Relaxed structures: Co2ZrGa

In Co2ZrGa, one Ga atom in 8 was replaced by Al or Pb. All runs used one cell of 32 atoms, in which the atoms and the lattice relaxed.

Co2ZrGa (Fm-3m), spin-polarized, relaxed in r2SCAN (VASP):
{"group": "Fm-3m", "cell": {"a": 6.025}, "sites": [["Co", "8c", 0.25, 0.25, 0.25], ["Ga", "4a", 0, 0, 0], ["Zr", "4b", 0, 0, 0.5]]}

Al substituting for Ga in Co2ZrGa (Fm-3m), 1 in 8, spin-polarized, relaxed in r2SCAN (VASP):
{"group": "Fm-3m", "cell": {"a": 12.056}, "sites": [["Al", "4a", 0, 0, 0], ["Co", "32f", 0.1243, 0.1243, 0.1243], ["Co", "32f", 0.1252, 0.1252, 0.3748], ["Ga", "4b", 0, 0, 0.5], ["Ga", "24d", 0, 0.25, 0.25], ["Zr", "8c", 0.25, 0.25, 0.25], ["Zr", "24e", 0, 0, 0.2507]]}

Al substituting for Ga in Co2ZrGa (Fm-3m), 1 in 8, spin-polarized, relaxed in PBEsol (VASP):
{"group": "Fm-3m", "cell": {"a": 11.957}, "sites": [["Al", "4a", 0, 0, 0], ["Co", "32f", 0.1244, 0.1244, 0.1244], ["Co", "32f", 0.1252, 0.1252, 0.3748], ["Ga", "4b", 0, 0, 0.5], ["Ga", "24d", 0, 0.25, 0.25], ["Zr", "8c", 0.25, 0.25, 0.25], ["Zr", "24e", 0, 0, 0.2507]]}

Pb substituting for Ga in Co2ZrGa (Fm-3m), 1 in 8, spin-polarized, relaxed in r2SCAN (VASP):
{"group": "Fm-3m", "cell": {"a": 12.14}, "sites": [["Co", "32f", 0.1248, 0.1248, 0.3752], ["Co", "32f", 0.1285, 0.1285, 0.1285], ["Ga", "4b", 0, 0, 0.5], ["Ga", "24d", 0, 0.25, 0.25], ["Pb", "4a", 0, 0, 0], ["Zr", "8c", 0.25, 0.25, 0.25], ["Zr", "24e", 0, 0, 0.2533]]}

Pb substituting for Ga in Co2ZrGa (Fm-3m), 1 in 8, spin-polarized, relaxed in PBEsol (VASP):
{"group": "Fm-3m", "cell": {"a": 12.038}, "sites": [["Co", "32f", 0.1248, 0.1248, 0.3752], ["Co", "32f", 0.1285, 0.1285, 0.1285], ["Ga", "4b", 0, 0, 0.5], ["Ga", "24d", 0, 0.25, 0.25], ["Pb", "4a", 0, 0, 0], ["Zr", "8c", 0.25, 0.25, 0.25], ["Zr", "24e", 0, 0, 0.2532]]}
